Relaxed structures: Hf2Co12Si7

In Hf2Co12Si7, one Co atom in 24 (4-fold site) was replaced by Fe, Ir or Pt. All runs used one cell of 42 atoms, in which the atoms and the lattice relaxed.

Fe substituting for Co (4-fold site) in Hf2Co12Si7 (P-6), 1 in 24, spin-polarized, relaxed in r2SCAN:
42
Lattice="0 0 7.1799 8.9333 0.0544 0 -4.4196 7.7513 0" pbc="T T T"
Co 6.33 1.432 0
Co 2.536 1.63 0
Si 4.484 2.613 0
Fe -0.746 2.912 0
Si 1.5 3.578 0
Si -2.087 4.85 0
Co 4.636 4.796 0
Co 2.319 5.585 0
Co -1.394 6.986 0
Si 0.807 7.246 0
Hf 4.503 7.751 0
Co 0.8 2.256 1.739
Si 2.129 0.346 1.789
Co 4.377 0.946 1.792
Co 5.982 3.395 1.79
Co 3.097 3.512 1.809
Hf 0.05 5.249 1.804
Si 3.707 5.757 1.803
Co -2.951 5.957 1.792
Co 2.198 7.393 1.798
Si 7.567 1.681 1.858
Co 6.252 1.416 3.59
Co 2.506 1.63 3.59
Si 4.458 2.625 3.59
Co -0.832 3.035 3.59
Si 1.352 3.516 3.59
Si -2.089 4.843 3.59
Co 4.636 4.801 3.59
Co 2.286 5.53 3.59
Co -1.404 6.988 3.59
Si 0.801 7.224 3.59
Hf 4.534 7.754 3.59
Si 7.567 1.681 5.322
Si 2.129 0.346 5.391
Co 4.377 0.946 5.388
Co 0.8 2.256 5.441
Co 5.982 3.395 5.39
Co 3.097 3.512 5.37
Hf 0.05 5.249 5.376
Si 3.707 5.757 5.376
Co -2.951 5.957 5.388
Co 2.198 7.393 5.382

Fe substituting for Co (4-fold site) in Hf2Co12Si7 (P-6), 1 in 24, spin-polarized, relaxed in PBEsol (doubtful):
42
Lattice="0 0 7.0598 8.9427 -0.0111 0 -4.4809 7.744 0" pbc="T T T"
Hf -0.001 0.006 0
Co 6.288 1.4 0
Co 2.536 1.595 0
Si 4.469 2.577 0
Fe -0.812 3.035 0
Si 1.38 3.479 0
Co 4.575 4.742 0
Si -2.152 4.794 0
Co 2.239 5.516 0
Co -1.441 6.926 0
Si 0.75 7.193 0
Si 2.148 0.307 1.765
Co 4.38 0.763 1.76
Si 7.6 1.698 1.769
Co 0.829 2.153 1.775
Co 6.074 3.395 1.77
Co 2.952 3.56 1.761
Hf -0.018 5.142 1.752
Si 3.658 5.726 1.767
Co -3.023 5.95 1.762
Co 2.178 7.373 1.763
Hf 0.002 0.006 3.53
Co 6.288 1.385 3.53
Co 2.549 1.592 3.53
Si 4.477 2.577 3.53
Co -0.813 3.046 3.53
Si 1.391 3.481 3.53
Co 4.575 4.742 3.53
Si -2.158 4.802 3.53
Co 2.234 5.517 3.53
Co -1.444 6.925 3.53
Si 0.745 7.189 3.53
Si 2.148 0.307 5.294
Co 4.38 0.763 5.3
Si 7.6 1.698 5.291
Co 0.829 2.153 5.285
Co 6.074 3.395 5.29
Co 2.952 3.56 5.298
Hf -0.018 5.142 5.308
Si 3.658 5.726 5.293
Co -3.023 5.95 5.298
Co 2.178 7.373 5.297

Ir substituting for Co (4-fold site) in Hf2Co12Si7 (P-6), 1 in 24, relaxed in r2SCAN:
42
Lattice="0 0 7.102 8.9844 0.0052 0 -4.4877 7.793 0" pbc="T T T"
Co 6.299 1.39 0
Co 2.571 1.603 0
Si 4.498 2.602 0
Ir -0.806 3.097 0
Si 1.484 3.519 0
Co 4.59 4.778 0
Si -2.204 4.919 0
Co 2.277 5.573 0
Co -1.433 7 0
Si 0.773 7.238 0
Hf 4.502 7.779 0
Si 2.155 0.313 1.778
Co 4.391 0.725 1.773
Si 7.622 1.679 1.815
Co 0.844 2.157 1.796
Co 6.112 3.436 1.795
Co 2.954 3.614 1.791
Hf 0.016 5.236 1.785
Si 3.688 5.772 1.784
Co -3.031 5.995 1.788
Co 2.198 7.416 1.778
Co 6.296 1.409 3.551
Co 2.567 1.609 3.551
Si 4.492 2.611 3.551
Co -0.829 3.058 3.551
Si 1.381 3.503 3.551
Si -2.152 4.843 3.551
Co 4.609 4.784 3.551
Co 2.257 5.546 3.551
Co -1.431 6.98 3.551
Si 0.778 7.246 3.551
Hf -4.476 7.782 3.551
Si 2.155 0.313 5.324
Co 4.391 0.725 5.329
Si 7.622 1.679 5.287
Co 0.844 2.157 5.306
Co 6.112 3.436 5.307
Co 2.954 3.614 5.311
Hf 0.016 5.236 5.317
Si 3.688 5.772 5.318
Co -3.031 5.995 5.314
Co 2.198 7.416 5.324

Ir substituting for Co (4-fold site) in Hf2Co12Si7 (P-6), 1 in 24, relaxed in PBEsol:
42
Lattice="0 0 7.0861 8.9626 0.0055 0 -4.4765 7.7761 0" pbc="T T T"
Co 6.296 1.39 0
Co 2.563 1.596 0
Si 4.491 2.596 0
Ir -0.795 3.093 0
Si 1.496 3.516 0
Co 4.572 4.77 0
Si -2.206 4.902 0
Co 2.261 5.57 0
Co -1.43 6.975 0
Si 0.763 7.234 0
Hf 4.49 7.762 0
Si 2.155 0.309 1.774
Co 4.386 0.753 1.768
Si 7.605 1.677 1.814
Co 0.844 2.15 1.79
Co 6.082 3.424 1.787
Co 2.968 3.585 1.789
Hf 0.013 5.224 1.779
Si 3.672 5.756 1.78
Co -3.031 5.984 1.786
Co 2.194 7.403 1.774
Co 6.284 1.406 3.543
Co 2.555 1.601 3.543
Si 4.48 2.602 3.543
Co -0.815 3.057 3.543
Si 1.389 3.499 3.543
Si -2.149 4.822 3.543
Co 4.595 4.774 3.543
Co 2.243 5.541 3.543
Co -1.429 6.955 3.543
Si 0.766 7.238 3.543
Hf -4.465 7.761 3.543
Si 2.155 0.309 5.312
Co 4.386 0.753 5.318
Si 7.605 1.677 5.272
Co 0.844 2.15 5.296
Co 6.082 3.424 5.299
Co 2.968 3.585 5.297
Hf 0.013 5.224 5.307
Si 3.672 5.756 5.306
Co -3.031 5.984 5.3
Co 2.194 7.403 5.312

Pt substituting for Co (4-fold site) in Hf2Co12Si7 (P-6), 1 in 24, relaxed in r2SCAN:
42
Lattice="0 0 7.1089 8.9783 0.0161 0 -4.4752 7.8012 0" pbc="T T T"
Co 6.31 1.39 0
Co 2.572 1.604 0
Si 4.503 2.604 0
Pt -0.799 3.131 0
Si 1.52 3.532 0
Co 4.588 4.784 0
Si -2.216 4.954 0
Co 2.276 5.587 0
Co -1.42 7.011 0
Si 0.783 7.261 0
Hf 4.509 7.786 0
Si 2.153 0.314 1.78
Co 4.387 0.731 1.778
Si 7.616 1.675 1.822
Co 0.842 2.159 1.787
Co 6.111 3.447 1.796
Co 2.954 3.624 1.804
Hf 0.039 5.276 1.803
Si 3.69 5.781 1.785
Co -3.024 6.001 1.798
Co 2.205 7.427 1.782
Co 6.289 1.423 3.554
Co 2.556 1.611 3.554
Si 4.483 2.62 3.554
Co -0.83 3.057 3.554
Si 1.373 3.505 3.554
Si -2.138 4.844 3.554
Co 4.612 4.796 3.554
Co 2.257 5.553 3.554
Co -1.417 6.987 3.554
Si 0.791 7.271 3.554
Hf -4.463 7.78 3.554
Si 2.153 0.314 5.329
Co 4.387 0.731 5.331
Si 7.616 1.675 5.287
Co 0.842 2.159 5.322
Co 6.111 3.447 5.313
Co 2.954 3.624 5.305
Hf 0.039 5.276 5.306
Si 3.69 5.781 5.324
Co -3.024 6.001 5.31
Co 2.205 7.427 5.327

Pt substituting for Co (4-fold site) in Hf2Co12Si7 (P-6), 1 in 24, relaxed in PBEsol:
42
Lattice="0 0 7.0967 8.9563 0.0135 0 -4.4665 7.7816 0" pbc="T T T"
Co 6.305 1.389 0
Co 2.568 1.594 0
Si 4.496 2.594 0
Pt -0.792 3.129 0
Si 1.527 3.523 0
Co 4.565 4.77 0
Si -2.222 4.937 0
Co 2.256 5.579 0
Co -1.417 6.984 0
Si 0.773 7.252 0
Hf 4.494 7.764 0
Si 2.155 0.309 1.777
Co 4.388 0.762 1.775
Si 7.599 1.674 1.821
Co 0.841 2.148 1.781
Co 6.074 3.434 1.788
Co 2.964 3.585 1.802
Hf 0.033 5.258 1.798
Si 3.671 5.759 1.782
Co -3.027 5.989 1.798
Co 2.201 7.411 1.78
Co 6.277 1.422 3.548
Co 2.55 1.599 3.548
Si 4.471 2.609 3.548
Co -0.816 3.058 3.548
Si 1.379 3.495 3.548
Si -2.141 4.822 3.548
Co 4.593 4.781 3.548
Co 2.241 5.541 3.548
Co -1.415 6.957 3.548
Si 0.781 7.259 3.548
Hf 4.501 7.772 3.548
Si 2.155 0.309 5.32
Co 4.388 0.762 5.322
Si 7.599 1.674 5.276
Co 0.841 2.148 5.315
Co 6.074 3.434 5.309
Co 2.964 3.585 5.295
Hf 0.033 5.258 5.298
Si 3.671 5.759 5.315
Co -3.027 5.989 5.299
Co 2.201 7.411 5.316
